Relaxed structures from a DFT study of SiGe (F-43m) with P on 1.56% of the Ge sites (3.7×10²⁰ cm⁻³); ordered alloy, periodic array of neutral dopants, at the undoped r2SCAN lattice

They can include metastable forms, forms that only their symmetry keeps from distorting, and reference structures, such as a clean host or a free molecule. Many lattices were held, and may come from another functional.

A doped cell (63 Ge, 1 P and 64 Si atoms), relaxed in r2SCAN on the undoped crystal's lattice:
128
Lattice="0 11.0936 11.0936 11.0936 0 11.0936 11.0936 11.0936 0" pbc="T T T"
P 0 0 0
Ge 5.547 5.547 -0.001
Si 1.363 1.363 1.363
Si 4.152 4.152 1.391
Si 6.942 6.942 1.391
Si 9.731 9.731 1.363
Si 4.152 1.391 4.152
Si 1.391 4.152 4.152
Si 6.933 4.161 4.161
Si 4.161 6.933 4.161
Si 9.702 6.942 4.152
Si 6.942 9.702 4.152
Si 12.481 9.706 4.17
Si 9.706 12.481 4.17
Ge 5.547 -0.001 5.547
Ge -0.001 5.547 5.547
Ge 5.547 5.547 5.547
Ge 11.094 5.547 5.547
Ge 8.321 8.321 5.547
Ge 5.547 11.094 5.547
Ge 13.866 13.866 5.547
Ge 11.094 11.094 5.551
Si 6.942 1.391 6.942
Si 4.161 4.161 6.933
Si 9.702 4.152 6.942
Si 1.391 6.942 6.942
Si 6.933 6.933 6.933
Si 12.479 6.934 6.934
Si 4.152 9.702 6.942
Si 9.706 9.706 6.936
Si 15.253 9.708 6.934
Si 6.934 12.479 6.934
Si 12.481 12.481 6.936
Si 9.708 15.253 6.934
Ge 8.321 5.547 8.321
Ge 5.547 8.321 8.321
Ge 11.095 8.321 8.321
Ge 8.321 11.095 8.321
Ge 13.867 11.092 8.321
Ge 11.092 13.867 8.321
Ge 16.64 13.866 8.321
Ge 13.866 16.64 8.321
Si 9.731 1.363 9.731
Si 6.942 4.152 9.702
Si 12.481 4.17 9.706
Si 4.152 6.942 9.702
Si 9.706 6.936 9.706
Si 15.253 6.934 9.708
Si 1.363 9.731 9.731
Si 6.936 9.706 9.706
Si 12.48 9.707 9.707
Si 18.018 9.706 9.706
Si 4.17 12.481 9.706
Si 9.707 12.48 9.707
Si 15.251 12.481 9.706
Si 6.934 15.253 9.708
Si 12.481 15.251 9.706
Si 9.706 18.018 9.706
Ge 5.547 5.547 11.094
Ge 11.094 5.551 11.094
Ge 8.321 8.321 11.095
Ge 13.867 8.321 11.092
Ge 5.551 11.094 11.094
Ge 11.094 11.094 11.094
Ge 16.636 11.094 11.094
Ge 8.321 13.867 11.092
Ge 13.867 13.867 11.095
Ge 19.424 13.857 11.112
Ge 11.094 16.636 11.094
Ge 13.857 19.424 11.112
Si 9.706 4.17 12.481
Si 6.934 6.934 12.479
Si 12.481 6.936 12.481
Si 4.17 9.706 12.481
Si 9.707 9.707 12.48
Si 15.251 9.706 12.481
Si 6.936 12.481 12.481
Si 12.48 12.48 12.48
Si 18.018 12.481 12.481
Si 9.706 15.251 12.481
Si 15.253 15.253 12.479
Si 12.481 18.018 12.481
Ge 13.866 5.547 13.866
Ge 11.092 8.321 13.867
Ge 16.64 8.321 13.866
Ge 8.321 11.092 13.867
Ge 13.867 11.095 13.867
Ge 19.424 11.112 13.857
Ge 5.547 13.866 13.866
Ge 11.095 13.867 13.867
Ge 16.638 13.87 13.87
Ge 22.169 13.857 13.857
Ge 8.321 16.64 13.866
Ge 13.87 16.638 13.87
Ge 19.411 16.643 13.87
Ge 11.112 19.424 13.857
Ge 16.643 19.411 13.87
Ge 13.857 22.169 13.857
Si 9.708 6.934 15.253
Si 6.934 9.708 15.253
Si 12.481 9.706 15.251
Si 9.706 12.481 15.251
Si 15.253 12.479 15.253
Si 12.479 15.253 15.253
Si 18.027 15.254 15.254
Si 15.254 18.027 15.254
Ge 13.866 8.321 16.64
Ge 11.094 11.094 16.636
Ge 8.321 13.866 16.64
Ge 13.87 13.87 16.638
Ge 19.411 13.87 16.643
Ge 16.64 16.64 16.64
Ge 13.87 19.411 16.643
Ge 19.411 19.411 16.638
Si 9.706 9.706 18.018
Si 12.481 12.481 18.018
Si 15.254 15.254 18.027
Si 18.027 18.027 18.027
Ge 13.857 11.112 19.424
Ge 11.112 13.857 19.424
Ge 16.643 13.87 19.411
Ge 13.87 16.643 19.411
Ge 19.411 16.638 19.411
Ge 16.638 19.411 19.411
Ge 22.169 19.424 19.424
Ge 19.424 22.169 19.424
Ge 13.857 13.857 22.169
Ge 19.424 19.424 22.169
